Relaxed structures: SrPtIn4

Films of SrPtIn4 with (110) faces were cut to different thicknesses. Each has the bulk's composition, and bare surfaces. The in-plane lattice was held at the bulk's, and all atoms relaxed.

SrPtIn4 (Cmcm), relaxed in r2SCAN:
{"group": "Cmcm", "cell": {"a": 4.586, "b": 17.123, "c": 7.527}, "sites": [["In", "4a", 0, 0, 0], ["In", "4c", 0, 0.432, 0.25], ["In", "8f", 0, 0.1848, 0.55], ["Pt", "4c", 0, 0.2755, 0.25], ["Sr", "4c", 0, 0.3745, 0.75]]}

SrPtIn4 (Cmcm), relaxed in PBEsol:
{"group": "Cmcm", "cell": {"a": 4.557, "b": 16.979, "c": 7.433}, "sites": [["In", "4a", 0, 0, 0], ["In", "4c", 0, 0.4331, 0.25], ["In", "8f", 0, 0.1838, 0.5494], ["Pt", "4c", 0, 0.2756, 0.25], ["Sr", "4c", 0, 0.3739, 0.75]]}

The (110) surface of SrPtIn4 (Cmcm), 4.4 Å film, relaxed in r2SCAN:
12
Lattice="7.5257 0 0 0 8.8643 0 0 0 16.7984" pbc="T T F"
In 1.881 0.539 6.804
Sr 5.644 1.473 6.916
In 4.115 4.645 7.212
In 7.173 4.645 7.212
Pt 1.881 3.162 7.523
In 0 7.683 8.399
In 3.763 7.683 8.399
Pt 5.644 3.34 9.276
In 0.352 1.857 9.586
In 3.41 1.857 9.586
Sr 1.881 5.029 9.883
In 5.644 5.963 9.994

The (110) surface of SrPtIn4 (Cmcm), 4.4 Å film, relaxed in PBEsol:
12
Lattice="7.4324 0 0 0 8.7898 0 0 0 16.7984" pbc="T T F"
In 1.858 0.541 6.794
Sr 5.574 1.494 6.937
In 4.064 4.64 7.227
In 7.084 4.64 7.227
Pt 1.858 3.142 7.513
In 0 7.618 8.399
In 3.716 7.618 8.399
Pt 5.574 3.305 9.285
In 0.348 1.807 9.571
In 3.368 1.807 9.571
Sr 1.858 4.953 9.861
In 5.574 5.907 10.005

The (110) surface of SrPtIn4 (Cmcm), 8.8 Å film, relaxed in r2SCAN:
24
Lattice="7.5257 0 0 0 8.8643 0 0 0 21.1859" pbc="T T F"
In 1.881 0.591 6.677
Sr 5.644 1.523 6.772
Pt 1.881 3.18 7.443
In 4.147 4.679 7.417
In 7.142 4.679 7.417
In 3.929 7.615 8.296
In 7.36 7.615 8.296
In 0.333 1.834 9.261
In 3.43 1.834 9.261
Pt 5.644 3.347 9.576
Sr 1.881 5.066 9.918
In 5.644 5.912 10.414
In 1.881 8.273 10.771
Sr 5.644 0.255 11.267
Pt 1.881 1.974 11.61
In 4.096 3.487 11.925
In 7.193 3.487 11.925
In 0.166 6.57 12.89
In 3.597 6.57 12.89
Pt 5.644 2.14 13.743
In 0.384 0.642 13.769
In 3.379 0.642 13.769
Sr 1.881 3.798 14.414
In 5.644 4.73 14.509

The (110) surface of SrPtIn4 (Cmcm), 8.8 Å film, relaxed in PBEsol:
24
Lattice="7.4324 0 0 0 8.7898 0 0 0 21.1859" pbc="T T F"
In 1.858 0.568 6.704
Sr 5.574 1.525 6.809
Pt 1.858 3.152 7.444
In 4.091 4.657 7.44
In 7.057 4.657 7.44
In 3.862 7.56 8.312
In 7.286 7.56 8.312
In 0.328 1.804 9.268
In 3.388 1.804 9.268
Pt 5.574 3.337 9.573
Sr 1.858 5.001 9.923
In 5.574 5.893 10.409
In 1.858 8.173 10.777
Sr 5.574 0.275 11.263
Pt 1.858 1.939 11.613
In 4.045 3.471 11.918
In 7.104 3.471 11.918
In 0.146 6.505 12.874
In 3.57 6.505 12.874
In 0.375 0.619 13.746
In 3.341 0.619 13.746
Pt 5.574 2.124 13.742
Sr 1.858 3.751 14.376
In 5.574 4.708 14.481

The (110) surface of SrPtIn4 (Cmcm), 13.2 Å film, relaxed in r2SCAN:
36
Lattice="7.5257 0 0 0 8.8643 0 0 0 25.5734" pbc="T T F"
In 1.881 0.54 6.684
Sr 5.644 1.53 6.787
Pt 1.881 3.153 7.401
In 4.145 4.645 7.356
In 7.144 4.645 7.356
In 3.933 7.574 8.207
In 7.356 7.574 8.207
In 0.35 1.854 9.259
In 3.413 1.854 9.259
Pt 5.644 3.322 9.613
Sr 1.881 5.014 9.943
In 5.644 5.913 10.221
In 1.881 8.243 10.676
Sr 5.644 0.245 11.164
Pt 1.881 1.939 11.616
In 4.134 3.468 11.984
In 7.154 3.468 11.984
In 0 6.502 12.787
In 3.763 6.502 12.787
In 0.372 0.671 13.589
In 3.391 0.671 13.589
Pt 5.644 2.201 13.958
Sr 1.881 3.895 14.41
In 5.644 4.761 14.897
In 1.881 7.09 15.352
Sr 5.644 7.99 15.63
Pt 1.881 0.818 15.96
In 4.113 2.286 16.314
In 7.175 2.286 16.314
In 0.17 5.43 17.367
In 3.593 5.43 17.367
Pt 5.644 0.986 18.172
In 0.382 8.359 18.217
In 3.381 8.359 18.217
Sr 1.881 2.609 18.786
In 5.644 3.6 18.889

The (110) surface of SrPtIn4 (Cmcm), 13.2 Å film, relaxed in PBEsol:
36
Lattice="7.4324 0 0 0 8.7898 0 0 0 25.5734" pbc="T T F"
In 1.858 0.545 6.701
Sr 5.574 1.541 6.833
Pt 1.858 3.139 7.417
In 4.093 4.634 7.397
In 7.056 4.634 7.397
In 3.863 7.535 8.246
In 7.286 7.535 8.246
In 0.343 1.825 9.273
In 3.374 1.825 9.273
Pt 5.574 3.32 9.617
Sr 1.858 4.956 9.958
In 5.574 5.9 10.246
In 1.858 8.15 10.71
Sr 5.574 0.265 11.179
Pt 1.858 1.92 11.62
In 4.081 3.454 11.987
In 7.068 3.454 11.987
In 0 6.447 12.787
In 3.716 6.447 12.787
In 0.365 0.651 13.586
In 3.351 0.651 13.586
Pt 5.574 2.184 13.954
Sr 1.858 3.839 14.394
In 5.574 4.744 14.863
In 1.858 6.994 15.327
Sr 5.574 7.938 15.615
Pt 1.858 0.784 15.956
In 4.059 2.28 16.3
In 7.09 2.28 16.3
In 0.147 5.359 17.327
In 3.569 5.359 17.327
Pt 5.574 0.965 18.156
In 0.377 8.26 18.176
In 3.339 8.26 18.176
Sr 1.858 2.564 18.741
In 5.574 3.56 18.873
